Relaxed structures: RhBiS

In RhBiS, one Bi atom in 8 was replaced by Sb, Te or Pb. All runs used one cell of 24 atoms, in which the atoms and the lattice relaxed.

RhBiS (P213), relaxed in r2SCAN (VASP):
{"group": "P2_13", "cell": {"a": 6.185}, "sites": [["Bi", "4a", 0.1278, 0.6278, 0.8722], ["Rh", "4a", 0.0209, 0.0209, 0.0209], ["S", "4a", 0.1184, 0.8816, 0.3816]]}

Sb substituting for Bi in RhBiS (P213), 1 in 8, relaxed in r2SCAN (VASP):
{"group": "R3", "cell": {"a": 8.713, "c": 21.449}, "sites": [["Bi", "3a", 0, 0, 0.3129], ["Bi", "9b", 0.0845, 0.6696, 0.2288], ["Bi", "9b", 0.0846, 0.6707, 0.729], ["Rh", "3a", 0, 0, 0.4896], ["Rh", "3a", 0, 0, 0.9901], ["Rh", "9b", 0.1485, 0.3386, 0.8363], ["Rh", "9b", 0.152, 0.3468, 0.3369], ["S", "3a", 0, 0, 0.1901], ["S", "3a", 0, 0, 0.6934], ["S", "9b", 0.0877, 0.4135, 0.1029], ["S", "9b", 0.0892, 0.4137, 0.6033], ["Sb", "3a", 0, 0, 0.8124]]}

Sb substituting for Bi in RhBiS (P213), 1 in 8, relaxed in PBEsol (GPAW):
{"group": "R3", "cell": {"a": 8.635, "c": 21.281}, "sites": [["Bi", "3a", 0, 0, 0.3133], ["Bi", "9b", 0.0853, 0.6722, 0.7289], ["Bi", "9b", 0.0854, 0.671, 0.2287], ["Rh", "3a", 0, 0, 0.4883], ["Rh", "3a", 0, 0, 0.9889], ["Rh", "9b", 0.1474, 0.341, 0.8367], ["Rh", "9b", 0.1504, 0.3487, 0.3373], ["S", "3a", 0, 0, 0.1896], ["S", "3a", 0, 0, 0.6931], ["S", "9b", 0.087, 0.4138, 0.103], ["S", "9b", 0.0886, 0.4143, 0.6033], ["Sb", "3a", 0, 0, 0.8131]]}

Te substituting for Bi in RhBiS (P213), 1 in 8, relaxed in r2SCAN (VASP):
{"group": "R3", "cell": {"a": 8.716, "c": 21.545}, "sites": [["Bi", "3a", 0, 0, 0.3132], ["Bi", "9b", 0.085, 0.6701, 0.7286], ["Bi", "9b", 0.0863, 0.6705, 0.2292], ["Rh", "3a", 0, 0, 0.4893], ["Rh", "3a", 0, 0, 0.9902], ["Rh", "9b", 0.1497, 0.3388, 0.836], ["Rh", "9b", 0.1527, 0.3486, 0.3373], ["S", "3a", 0, 0, 0.1891], ["S", "3a", 0, 0, 0.6934], ["S", "9b", 0.089, 0.4143, 0.1026], ["S", "9b", 0.0892, 0.413, 0.6037], ["Te", "3a", 0, 0, 0.8126]]}

Te substituting for Bi in RhBiS (P213), 1 in 8, relaxed in PBEsol (GPAW):
{"group": "R3", "cell": {"a": 8.636, "c": 21.372}, "sites": [["Bi", "3a", 0, 0, 0.3137], ["Bi", "9b", 0.0859, 0.6721, 0.7284], ["Bi", "9b", 0.0871, 0.6721, 0.229], ["Rh", "3a", 0, 0, 0.488], ["Rh", "3a", 0, 0, 0.9889], ["Rh", "9b", 0.148, 0.3404, 0.8364], ["Rh", "9b", 0.1511, 0.3508, 0.3377], ["S", "3a", 0, 0, 0.1889], ["S", "3a", 0, 0, 0.693], ["S", "9b", 0.0882, 0.4145, 0.1027], ["S", "9b", 0.0886, 0.4136, 0.6037], ["Te", "3a", 0, 0, 0.8138]]}

Pb substituting for Bi in RhBiS (P213), 1 in 8, relaxed in r2SCAN (VASP):
{"group": "R3", "cell": {"a": 8.746, "c": 21.396}, "sites": [["Bi", "3a", 0, 0, 0.3144], ["Bi", "9b", 0.0844, 0.6708, 0.2283], ["Bi", "9b", 0.0859, 0.6723, 0.729], ["Pb", "3a", 0, 0, 0.815], ["Rh", "3a", 0, 0, 0.4889], ["Rh", "3a", 0, 0, 0.9892], ["Rh", "9b", 0.1512, 0.3516, 0.8376], ["Rh", "9b", 0.1518, 0.3482, 0.3367], ["S", "3a", 0, 0, 0.1909], ["S", "3a", 0, 0, 0.689], ["S", "9b", 0.0869, 0.4117, 0.1033], ["S", "9b", 0.0877, 0.4127, 0.6027]]}

Pb substituting for Bi in RhBiS (P213), 1 in 8, relaxed in PBEsol (GPAW):
{"group": "R3", "cell": {"a": 8.672, "c": 21.217}, "sites": [["Bi", "3a", 0, 0, 0.3149], ["Bi", "9b", 0.0853, 0.6724, 0.2281], ["Bi", "9b", 0.0864, 0.6738, 0.7288], ["Pb", "3a", 0, 0, 0.8154], ["Rh", "3a", 0, 0, 0.4875], ["Rh", "3a", 0, 0, 0.988], ["Rh", "9b", 0.1491, 0.3528, 0.838], ["Rh", "9b", 0.1497, 0.3497, 0.3371], ["S", "3a", 0, 0, 0.1906], ["S", "3a", 0, 0, 0.689], ["S", "9b", 0.0866, 0.4124, 0.1033], ["S", "9b", 0.0875, 0.4133, 0.6029]]}
